Relaxed structures: MgMoN2

In MgMoN2, one Mo atom in 8 was replaced by Ca or Ir. All runs used one cell of 32 atoms, in which the atoms and the lattice relaxed.

Ca substituting for Mo in MgMoN2 (P63/mmc), 1 in 8, spin-polarized, relaxed in r2SCAN:
{"group": "P-6m2", "cell": {"a": 5.921, "c": 10.484}, "sites": [["Ca", "1a", 0, 0, 0], ["Mg", "2h", "1/3", "2/3", 0.2543], ["Mg", "6n", 0.3341, 0.167, 0.2479], ["Mo", "1f", "2/3", "1/3", 0.5], ["Mo", "3j", 0.0154, 0.5077, 0], ["Mo", "3k", 0.1664, 0.3328, 0.5], ["N", "2g", 0, 0, 0.3772], ["N", "2i", "2/3", "1/3", 0.1192], ["N", "6n", 0.1781, 0.3562, 0.1253], ["N", "6n", 0.5009, 0.0019, 0.3786]]}

Ca substituting for Mo in MgMoN2 (P63/mmc), 1 in 8, spin-polarized, relaxed in PBEsol:
{"group": "P-6m2", "cell": {"a": 5.897, "c": 10.46}, "sites": [["Ca", "1a", 0, 0, 0], ["Mg", "2h", "1/3", "2/3", 0.2541], ["Mg", "6n", 0.3338, 0.1669, 0.2469], ["Mo", "1f", "2/3", "1/3", 0.5], ["Mo", "3j", 0.0135, 0.5067, 0], ["Mo", "3k", 0.1664, 0.3328, 0.5], ["N", "2g", 0, 0, 0.3782], ["N", "2i", "2/3", "1/3", 0.1189], ["N", "6n", 0.178, 0.3561, 0.1246], ["N", "6n", 0.501, 0.0019, 0.3794]]}

Ca substituting for Mo in MgMoN2 (P63/mmc), 1 in 8, spin-polarized, relaxed in r2SCAN+D3(BJ)-ATM:
{"group": "P-6m2", "cell": {"a": 5.908, "c": 10.457}, "sites": [["Ca", "1a", 0, 0, 0], ["Mg", "2h", "1/3", "2/3", 0.2544], ["Mg", "6n", 0.334, 0.167, 0.2478], ["Mo", "1f", "2/3", "1/3", 0.5], ["Mo", "3j", 0.0153, 0.5076, 0], ["Mo", "3k", 0.1664, 0.3328, 0.5], ["N", "2g", 0, 0, 0.377], ["N", "2i", "2/3", "1/3", 0.1195], ["N", "6n", 0.178, 0.3559, 0.1255], ["N", "6n", 0.501, 0.0019, 0.3784]]}

Ir substituting for Mo in MgMoN2 (P63/mmc), 1 in 8, relaxed in r2SCAN:
32
Lattice="5.8678 -0.0219 -0.0409 -2.9529 5.0707 0.0409 -0.0748 0.0432 10.5279" pbc="T T T"
Mg 0.052 0.003 0.032
Mg -1.464 2.525 0.044
Mg 1.478 2.474 0.032
N 1.632 0.738 1.225
N 2.905 3.369 1.342
N 4.395 0.799 1.351
N 0.008 3.385 1.392
Mo 2.856 1.651 2.598
Mo 1.405 4.235 2.626
Mo -1.5 4.292 2.639
Ir -0.347 1.88 2.837
N 1.38 0.884 3.861
N 2.869 3.39 3.898
N 4.248 0.783 3.954
N -0.052 3.521 3.995
Mg 5.798 0.004 5.22
Mg 2.846 0.037 5.307
Mg 1.397 2.568 5.261
Mg 4.309 2.558 5.261
N -0.072 1.721 6.61
N 2.857 1.716 6.602
N 1.391 4.243 6.631
N -1.556 4.258 6.643
Mo 1.404 0.87 7.897
Mo 4.342 0.858 7.875
Mo -0.07 3.401 7.916
Mo 2.863 3.393 7.898
N -0.062 1.716 9.201
N 2.883 1.708 9.168
N -1.536 4.239 9.209
N 1.407 4.233 9.201
Mg -0.039 5.068 10.502

Ir substituting for Mo in MgMoN2 (P63/mmc), 1 in 8, relaxed in PBEsol:
32
Lattice="5.8425 -0.0203 -0.0408 -2.9388 5.0496 0.0408 -0.0743 0.0429 10.5159" pbc="T T T"
Mg 0.051 0.005 0.032
Mg -1.459 2.516 0.043
Mg 1.471 2.464 0.032
N 1.626 0.735 1.227
N 2.893 3.356 1.347
N 4.379 0.805 1.357
N 0.003 3.365 1.398
Mo 2.845 1.649 2.595
Mo 1.405 4.215 2.623
Mo -1.495 4.272 2.636
Ir -0.331 1.864 2.833
N 4.229 0.78 3.942
N 1.368 0.884 3.852
N 2.862 3.374 3.887
N -0.05 3.507 3.983
Mg 5.772 0.004 5.216
Mg 2.831 0.039 5.302
Mg 4.293 2.548 5.255
Mg 1.393 2.559 5.257
N -0.072 1.715 6.61
N 2.845 1.711 6.602
N -1.549 4.24 6.643
N 1.385 4.227 6.63
Mo 1.397 0.867 7.888
Mo 4.323 0.856 7.866
Mo -0.069 3.388 7.906
Mo 2.851 3.38 7.889
N -0.062 1.71 9.182
N 2.87 1.702 9.151
N -1.529 4.223 9.192
N 1.403 4.216 9.183
Mg -0.034 5.046 10.488

Ir substituting for Mo in MgMoN2 (P63/mmc), 1 in 8, relaxed in r2SCAN+D3(BJ)-ATM:
32
Lattice="5.8551 -0.0212 -0.0407 -2.9459 5.0601 0.0407 -0.0744 0.043 10.5002" pbc="T T T"
Mg 0.051 0.003 0.032
Mg -1.46 2.52 0.044
Mg 1.475 2.469 0.032
N 1.627 0.738 1.221
N 4.387 0.798 1.344
N 2.9 3.362 1.336
N 0.009 3.377 1.385
Mo 2.851 1.649 2.591
Mo 1.404 4.226 2.619
Mo -1.496 4.282 2.632
Ir -0.343 1.875 2.829
N 4.239 0.781 3.946
N 1.375 0.883 3.853
N 2.864 3.383 3.89
N -0.051 3.513 3.986
Mg 5.785 0.004 5.207
Mg 1.395 2.563 5.247
Mg 4.301 2.553 5.247
Mg 2.839 0.037 5.292
N -0.071 1.718 6.591
N 2.851 1.713 6.582
N -1.552 4.249 6.623
N 1.388 4.235 6.611
Mo 1.4 0.868 7.876
Mo 4.333 0.857 7.854
Mo -0.069 3.394 7.895
Mo 2.857 3.386 7.878
N 2.877 1.705 9.146
N -0.062 1.713 9.179
N -1.532 4.231 9.187
N 1.405 4.225 9.179
Mg -0.038 5.058 10.475
